Relaxed structures: ZrNb2MoN4

In ZrNb2MoN4, every Mo atom was replaced by Cr, Ta or W. Each began in the structure of ZrNb2MoN4, and the atoms and the lattice relaxed within its symmetry.

ZrNb2MoN4 (Cm), relaxed in PBE (VASP):
{"group": "Cm", "cell": {"a": 12.728, "b": 2.966, "c": 5.109, "beta": 113.49}, "sites": [["Mo", "2a", 0.0007, 0.5, 0.4935], ["N", "2a", 0.1201, 0.5, 0.9477], ["N", "2a", 0.1229, 0, 0.4637], ["N", "2a", 0.3762, 0, 0.0357], ["N", "2a", 0.3807, 0.5, 0.5491], ["Nb", "2a", 0.2491, 0.5, 0.7491], ["Nb", "2a", 0.4992, 0.5, 0.0085], ["Zr", "2a", 0.2511, 0, 0.2527]]}
